Relaxed structures: PdFeOTe

A uniaxial stress strained PdFeOTe along [110]. Positive strain is tensile. Indices refer to the conventional cell of the ordered crystal (P4/nmm). The atoms and the rest of the lattice relaxed, so that the only stress is the imposed one.

PdFeOTe (P4/nmm), spin-polarized, relaxed in PBEsol:
{"group": "P4/nmm", "origin": 2, "cell": {"a": 3.867, "c": 8.293}, "sites": [["Fe", "2c", 0.25, 0.25, 0.9917], ["O", "2a", 0.25, 0.75, 0], ["Pd", "2c", 0.25, 0.25, 0.6628], ["Te", "2c", 0.25, 0.25, 0.3338]]}

PdFeOTe (P4/nmm), spin-polarized, relaxed in HSE06 (doubtful):
{"group": "P4/nmm", "origin": 2, "cell": {"a": 3.873, "c": 9.251}, "sites": [["Fe", "2c", 0.25, 0.25, 0.9378], ["O", "2a", 0.25, 0.75, 0], ["Pd", "2c", 0.25, 0.25, 0.6448], ["Te", "2c", 0.25, 0.25, 0.3539]]}

PdFeOTe (P4/nmm), -0.5% uniaxial strain along [110], spin-polarized, relaxed in PBEsol:
{"group": "Cmme", "cell": {"a": 5.441, "b": 5.481, "c": 8.298}, "sites": [["Fe", "4g", 0, 0.25, 0.9918], ["O", "4a", 0.25, 0, 0], ["Pd", "4g", 0, 0.25, 0.6627], ["Te", "4g", 0, 0.25, 0.3336]]}

PdFeOTe (P4/nmm), -0.5% uniaxial strain along [110], spin-polarized, relaxed in r2SCAN (doubtful):
{"group": "Cmme", "cell": {"a": 5.468, "b": 5.501, "c": 9.084}, "sites": [["Fe", "4g", 0, 0.25, 0.9379], ["O", "4a", 0.25, 0, 0], ["Pd", "4g", 0, 0.25, 0.6509], ["Te", "4g", 0, 0.25, 0.3493]]}

PdFeOTe (P4/nmm), -0.5% uniaxial strain along [110], spin-polarized, relaxed in HSE06 (doubtful):
{"group": "Cmme", "cell": {"a": 5.449, "b": 5.48, "c": 9.259}, "sites": [["Fe", "4g", 0, 0.25, 0.9369], ["O", "4a", 0.25, 0, 0], ["Pd", "4g", 0, 0.25, 0.6445], ["Te", "4g", 0, 0.25, 0.3537]]}

PdFeOTe (P4/nmm), -1% uniaxial strain along [110], spin-polarized, relaxed in PBEsol:
{"group": "Cmme", "cell": {"a": 5.414, "b": 5.494, "c": 8.303}, "sites": [["Fe", "4g", 0, 0.25, 0.9918], ["O", "4a", 0.25, 0, 0], ["Pd", "4g", 0, 0.25, 0.6626], ["Te", "4g", 0, 0.25, 0.3334]]}

PdFeOTe (P4/nmm), -1.5% uniaxial strain along [110], spin-polarized, relaxed in PBEsol:
{"group": "Cmme", "cell": {"a": 5.386, "b": 5.507, "c": 8.308}, "sites": [["Fe", "4g", 0, 0.25, 0.9916], ["O", "4a", 0.25, 0, 0], ["Pd", "4g", 0, 0.25, 0.6625], ["Te", "4g", 0, 0.25, 0.3334]]}

PdFeOTe (P4/nmm), -1.5% uniaxial strain along [110], spin-polarized, relaxed in r2SCAN (doubtful):
{"group": "Cmme", "cell": {"a": 5.413, "b": 5.51, "c": 9.117}, "sites": [["Fe", "4g", 0, 0.25, 0.936], ["O", "4a", 0.25, 0, 0], ["Pd", "4g", 0, 0.25, 0.6503], ["Te", "4g", 0, 0.25, 0.3491]]}

PdFeOTe (P4/nmm), -1.5% uniaxial strain along [110], spin-polarized, relaxed in HSE06 (doubtful):
{"group": "Cmme", "cell": {"a": 5.395, "b": 5.492, "c": 9.276}, "sites": [["Fe", "4g", 0, 0.25, 0.9354], ["O", "4a", 0.25, 0, 0], ["Pd", "4g", 0, 0.25, 0.6438], ["Te", "4g", 0, 0.25, 0.3534]]}

PdFeOTe (P4/nmm), -1.5% uniaxial strain along [110], other dimensions held, spin-polarized, relaxed in PBEsol:
{"group": "Cmme", "cell": {"a": 5.386, "b": 5.469, "c": 8.291}, "sites": [["Fe", "4g", 0, 0.25, 0.9915], ["O", "4a", 0.25, 0, 0], ["Pd", "4g", 0, 0.25, 0.6624], ["Te", "4g", 0, 0.25, 0.3327]]}

PdFeOTe (P4/nmm), -1.5% uniaxial strain along [110], other dimensions held, spin-polarized, relaxed in r2SCAN (doubtful):
{"group": "Cmme", "cell": {"a": 5.413, "b": 5.495, "c": 9.071}, "sites": [["Fe", "4g", 0, 0.25, 0.9356], ["O", "4a", 0.25, 0, 0], ["Pd", "4g", 0, 0.25, 0.6496], ["Te", "4g", 0, 0.25, 0.3473]]}

PdFeOTe (P4/nmm), -1.5% uniaxial strain along [110], other dimensions held, spin-polarized, relaxed in HSE06 (doubtful):
{"group": "Cmme", "cell": {"a": 5.395, "b": 5.477, "c": 9.25}, "sites": [["Fe", "4g", 0, 0.25, 0.9347], ["O", "4a", 0.25, 0, 0], ["Pd", "4g", 0, 0.25, 0.6437], ["Te", "4g", 0, 0.25, 0.3524]]}
